Relaxed structures: CsVN2

In CsVN2, one V atom in 8 was replaced by Zr, Nb or Ta. All runs used one cell of 32 atoms, in which the atoms and the lattice relaxed.

CsVN2 (Fd-3m), relaxed in r2SCAN (our DFT code):
{"group": "Fd-3m", "origin": 2, "cell": {"a": 8.317}, "sites": [["Cs", "8a", 0.125, 0.125, 0.125], ["N", "16d", 0, 0, 0.5], ["V", "8b", 0.125, 0.125, 0.625]]}

CsVN2 (Fd-3m), relaxed in PBEsol+U (our DFT code):
{"group": "Fd-3m", "origin": 2, "cell": {"a": 8.294}, "sites": [["Cs", "8a", 0.125, 0.125, 0.125], ["N", "16d", 0, 0, 0.5], ["V", "8b", 0.125, 0.125, 0.625]]}

CsVN2 (Fd-3m), relaxed in r2SCAN+rVV10 (our DFT code):
{"group": "Fd-3m", "origin": 2, "cell": {"a": 8.292}, "sites": [["Cs", "8a", 0.125, 0.125, 0.125], ["N", "16d", 0, 0, 0.5], ["V", "8b", 0.125, 0.125, 0.625]]}

Zr substituting for V in CsVN2 (Fd-3m), 1 in 8, spin-polarized, relaxed in r2SCAN (our DFT code):
{"group": "P-43m", "cell": {"a": 8.441}, "sites": [["Cs", "1b", 0.5, 0.5, 0.5], ["Cs", "3d", 0, 0, 0.5], ["Cs", "4e", 0.2529, 0.2529, 0.2529], ["N", "4e", 0.1383, 0.1383, 0.8617], ["N", "12i", 0.1279, 0.3791, 0.6209], ["V", "3c", 0, 0.5, 0.5], ["V", "4e", 0.2572, 0.2572, 0.7428], ["Zr", "1a", 0, 0, 0]]}

Zr substituting for V in CsVN2 (Fd-3m), 1 in 8, spin-polarized, relaxed in PBEsol (VASP):
{"group": "P-43m", "cell": {"a": 8.411}, "sites": [["Cs", "1b", 0.5, 0.5, 0.5], ["Cs", "3d", 0, 0, 0.5], ["Cs", "4e", 0.2532, 0.2532, 0.2532], ["N", "4e", 0.1382, 0.1382, 0.8618], ["N", "12i", 0.1281, 0.3792, 0.6208], ["V", "3c", 0, 0.5, 0.5], ["V", "4e", 0.2575, 0.2575, 0.7425], ["Zr", "1a", 0, 0, 0]]}

Zr substituting for V in CsVN2 (Fd-3m), 1 in 8, spin-polarized, relaxed in PBEsol+U (our DFT code):
{"group": "P-43m", "cell": {"a": 8.416}, "sites": [["Cs", "1b", 0.5, 0.5, 0.5], ["Cs", "3d", 0, 0, 0.5], ["Cs", "4e", 0.2531, 0.2531, 0.2531], ["N", "4e", 0.1379, 0.1379, 0.8621], ["N", "12i", 0.1281, 0.3791, 0.6209], ["V", "3c", 0, 0.5, 0.5], ["V", "4e", 0.2573, 0.2573, 0.7427], ["Zr", "1a", 0, 0, 0]]}

Zr substituting for V in CsVN2 (Fd-3m), 1 in 8, spin-polarized, relaxed in r2SCAN+rVV10 (our DFT code):
{"group": "P-43m", "cell": {"a": 8.415}, "sites": [["Cs", "1b", 0.5, 0.5, 0.5], ["Cs", "3d", 0, 0, 0.5], ["Cs", "4e", 0.2526, 0.2526, 0.2526], ["N", "4e", 0.1383, 0.1383, 0.8617], ["N", "12i", 0.1279, 0.3791, 0.6209], ["V", "3c", 0, 0.5, 0.5], ["V", "4e", 0.2573, 0.2573, 0.7427], ["Zr", "1a", 0, 0, 0]]}

Nb substituting for V in CsVN2 (Fd-3m), 1 in 8, relaxed in r2SCAN (our DFT code):
{"group": "P-43m", "cell": {"a": 8.387}, "sites": [["Cs", "1b", 0.5, 0.5, 0.5], ["Cs", "3d", 0, 0, 0.5], ["Cs", "4e", 0.253, 0.253, 0.253], ["N", "4e", 0.1322, 0.1322, 0.8678], ["N", "12i", 0.1273, 0.3775, 0.6226], ["Nb", "1a", 0, 0, 0], ["V", "3c", 0, 0.5, 0.5], ["V", "4e", 0.255, 0.255, 0.745]]}

Nb substituting for V in CsVN2 (Fd-3m), 1 in 8, relaxed in PBEsol (VASP):
{"group": "P-43m", "cell": {"a": 8.357}, "sites": [["Cs", "1b", 0.5, 0.5, 0.5], ["Cs", "3d", 0, 0, 0.5], ["Cs", "4e", 0.2534, 0.2534, 0.2534], ["N", "4e", 0.1321, 0.1321, 0.8679], ["N", "12i", 0.1274, 0.3775, 0.6225], ["Nb", "1a", 0, 0, 0], ["V", "3c", 0, 0.5, 0.5], ["V", "4e", 0.2551, 0.2551, 0.7449]]}

Nb substituting for V in CsVN2 (Fd-3m), 1 in 8, relaxed in PBEsol+U (our DFT code):
{"group": "P-43m", "cell": {"a": 8.363}, "sites": [["Cs", "1b", 0.5, 0.5, 0.5], ["Cs", "3d", 0, 0, 0.5], ["Cs", "4e", 0.2532, 0.2532, 0.2532], ["N", "4e", 0.132, 0.132, 0.868], ["N", "12i", 0.1274, 0.3775, 0.6225], ["Nb", "1a", 0, 0, 0], ["V", "3c", 0, 0.5, 0.5], ["V", "4e", 0.2551, 0.2551, 0.7449]]}

Nb substituting for V in CsVN2 (Fd-3m), 1 in 8, relaxed in r2SCAN+rVV10 (our DFT code):
{"group": "P-43m", "cell": {"a": 8.362}, "sites": [["Cs", "1b", 0.5, 0.5, 0.5], ["Cs", "3d", 0, 0, 0.5], ["Cs", "4e", 0.2529, 0.2529, 0.2529], ["N", "4e", 0.1322, 0.1322, 0.8678], ["N", "12i", 0.1273, 0.3775, 0.6225], ["Nb", "1a", 0, 0, 0], ["V", "3c", 0, 0.5, 0.5], ["V", "4e", 0.255, 0.255, 0.745]]}

Nb substituting for V in CsVN2 (Fd-3m), 1 in 8, relaxed in HSE06 (our DFT code):
{"group": "P-43m", "cell": {"a": 8.344}, "sites": [["Cs", "1b", 0.5, 0.5, 0.5], ["Cs", "3d", 0, 0, 0.5], ["Cs", "4e", 0.2533, 0.2533, 0.2533], ["N", "4e", 0.1323, 0.1323, 0.8677], ["N", "12i", 0.1273, 0.3775, 0.6225], ["Nb", "1a", 0, 0, 0], ["V", "3c", 0, 0.5, 0.5], ["V", "4e", 0.255, 0.255, 0.745]]}

Ta substituting for V in CsVN2 (Fd-3m), 1 in 8, relaxed in r2SCAN (our DFT code):
{"group": "P-43m", "cell": {"a": 8.386}, "sites": [["Cs", "1b", 0.5, 0.5, 0.5], ["Cs", "3d", 0, 0, 0.5], ["Cs", "4e", 0.2533, 0.2533, 0.2533], ["N", "4e", 0.132, 0.132, 0.868], ["N", "12i", 0.1274, 0.3774, 0.6226], ["Ta", "1a", 0, 0, 0], ["V", "3c", 0, 0.5, 0.5], ["V", "4e", 0.2549, 0.2549, 0.7451]]}

Ta substituting for V in CsVN2 (Fd-3m), 1 in 8, relaxed in PBEsol (VASP):
{"group": "P-43m", "cell": {"a": 8.36}, "sites": [["Cs", "1b", 0.5, 0.5, 0.5], ["Cs", "3d", 0, 0, 0.5], ["Cs", "4e", 0.2537, 0.2537, 0.2537], ["N", "4e", 0.1323, 0.1323, 0.8677], ["N", "12i", 0.1276, 0.3776, 0.6224], ["Ta", "1a", 0, 0, 0], ["V", "3c", 0, 0.5, 0.5], ["V", "4e", 0.2552, 0.2552, 0.7448]]}

Ta substituting for V in CsVN2 (Fd-3m), 1 in 8, relaxed in PBEsol+U (our DFT code):
{"group": "P-43m", "cell": {"a": 8.364}, "sites": [["Cs", "1b", 0.5, 0.5, 0.5], ["Cs", "3d", 0, 0, 0.5], ["Cs", "4e", 0.2535, 0.2535, 0.2535], ["N", "4e", 0.132, 0.132, 0.868], ["N", "12i", 0.1275, 0.3775, 0.6225], ["Ta", "1a", 0, 0, 0], ["V", "3c", 0, 0.5, 0.5], ["V", "4e", 0.2551, 0.2551, 0.7449]]}

Ta substituting for V in CsVN2 (Fd-3m), 1 in 8, relaxed in r2SCAN+rVV10 (our DFT code):
{"group": "P-43m", "cell": {"a": 8.361}, "sites": [["Cs", "1b", 0.5, 0.5, 0.5], ["Cs", "3d", 0, 0, 0.5], ["Cs", "4e", 0.2532, 0.2532, 0.2532], ["N", "4e", 0.1321, 0.1321, 0.8679], ["N", "12i", 0.1274, 0.3775, 0.6225], ["Ta", "1a", 0, 0, 0], ["V", "3c", 0, 0.5, 0.5], ["V", "4e", 0.255, 0.255, 0.745]]}

Ta substituting for V in CsVN2 (Fd-3m), 1 in 8, relaxed in HSE06 (our DFT code):
{"group": "P-43m", "cell": {"a": 8.347}, "sites": [["Cs", "1b", 0.5, 0.5, 0.5], ["Cs", "3d", 0, 0, 0.5], ["Cs", "4e", 0.2536, 0.2536, 0.2536], ["N", "4e", 0.1325, 0.1325, 0.8675], ["N", "12i", 0.1274, 0.3776, 0.6224], ["Ta", "1a", 0, 0, 0], ["V", "3c", 0, 0.5, 0.5], ["V", "4e", 0.2552, 0.2552, 0.7448]]}
